Relaxed structures: TiW

A uniaxial stress strained TiW along [010]. Positive strain is tensile. Indices refer to the conventional cell of the ordered crystal (Cmmm). On the cubic axes of the simpler crystal in which Ti and W aren't told apart, [010] is of the type <110>. The atoms and the rest of the lattice relaxed, so that the only stress is the imposed one.

TiW (Cmmm), -3% uniaxial strain along [010], relaxed in PBEsol (VASP):
{"group": "Cmmm", "cell": {"a": 3.173, "b": 4.369, "c": 4.474}, "sites": [["Ti", "2c", 0, 0.5, 0.5], ["W", "2a", 0, 0, 0]]}

TiW (Cmmm), -3% uniaxial strain along [010], relaxed in PBE (GPAW):
{"group": "Cmmm", "cell": {"a": 3.211, "b": 4.403, "c": 4.53}, "sites": [["Ti", "2c", 0, 0.5, 0.5], ["W", "2a", 0, 0, 0]]}

TiW (Cmmm), -3% uniaxial strain along [010], relaxed in r2SCAN (VASP):
{"group": "Cmmm", "cell": {"a": 3.212, "b": 4.382, "c": 4.517}, "sites": [["Ti", "2c", 0, 0.5, 0.5], ["W", "2a", 0, 0, 0]]}

TiW (Cmmm), -1.5% uniaxial strain along [010], relaxed in PBEsol (VASP):
{"group": "Cmmm", "cell": {"a": 3.153, "b": 4.436, "c": 4.453}, "sites": [["Ti", "2c", 0, 0.5, 0.5], ["W", "2a", 0, 0, 0]]}

TiW (Cmmm), -1.5% uniaxial strain along [010], relaxed in PBE (GPAW):
{"group": "Cmmm", "cell": {"a": 3.189, "b": 4.471, "c": 4.512}, "sites": [["Ti", "2c", 0, 0.5, 0.5], ["W", "2a", 0, 0, 0]]}

TiW (Cmmm), -1.5% uniaxial strain along [010], relaxed in r2SCAN (VASP):
{"group": "Cmmm", "cell": {"a": 3.19, "b": 4.449, "c": 4.499}, "sites": [["Ti", "2c", 0, 0.5, 0.5], ["W", "2a", 0, 0, 0]]}

TiW (Cmmm), +1.5% uniaxial strain along [010], relaxed in PBEsol (VASP):
{"group": "Cmmm", "cell": {"a": 3.125, "b": 4.572, "c": 4.396}, "sites": [["Ti", "2c", 0, 0.5, 0.5], ["W", "2a", 0, 0, 0]]}

TiW (Cmmm), +1.5% uniaxial strain along [010], relaxed in PBE (GPAW):
{"group": "Cmmm", "cell": {"a": 3.157, "b": 4.607, "c": 4.465}, "sites": [["Ti", "2c", 0, 0.5, 0.5], ["W", "2a", 0, 0, 0]]}

TiW (Cmmm), +1.5% uniaxial strain along [010], relaxed in r2SCAN (VASP):
{"group": "Cmmm", "cell": {"a": 3.16, "b": 4.585, "c": 4.45}, "sites": [["Ti", "2c", 0, 0.5, 0.5], ["W", "2a", 0, 0, 0]]}

TiW (Cmmm), +3% uniaxial strain along [010], relaxed in PBEsol (VASP):
{"group": "Cmmm", "cell": {"a": 3.114, "b": 4.639, "c": 4.362}, "sites": [["Ti", "2c", 0, 0.5, 0.5], ["W", "2a", 0, 0, 0]]}

TiW (Cmmm), +3% uniaxial strain along [010], relaxed in PBE (GPAW):
{"group": "Cmmm", "cell": {"a": 3.145, "b": 4.675, "c": 4.435}, "sites": [["Ti", "2c", 0, 0.5, 0.5], ["W", "2a", 0, 0, 0]]}

TiW (Cmmm), +3% uniaxial strain along [010], relaxed in r2SCAN (VASP):
{"group": "Cmmm", "cell": {"a": 3.15, "b": 4.653, "c": 4.417}, "sites": [["Ti", "2c", 0, 0.5, 0.5], ["W", "2a", 0, 0, 0]]}

TiW (Cmmm), +3% uniaxial strain along [010], other dimensions held, relaxed in PBEsol (VASP):
{"group": "Cmmm", "cell": {"a": 3.137, "b": 4.639, "c": 4.426}, "sites": [["Ti", "2c", 0, 0.5, 0.5], ["W", "2a", 0, 0, 0]]}

TiW (Cmmm), +3% uniaxial strain along [010], other dimensions held, relaxed in PBE (GPAW):
{"group": "Cmmm", "cell": {"a": 3.171, "b": 4.675, "c": 4.491}, "sites": [["Ti", "2c", 0, 0.5, 0.5], ["W", "2a", 0, 0, 0]]}

TiW (Cmmm), +3% uniaxial strain along [010], other dimensions held, relaxed in r2SCAN (VASP):
{"group": "Cmmm", "cell": {"a": 3.173, "b": 4.653, "c": 4.477}, "sites": [["Ti", "2c", 0, 0.5, 0.5], ["W", "2a", 0, 0, 0]]}
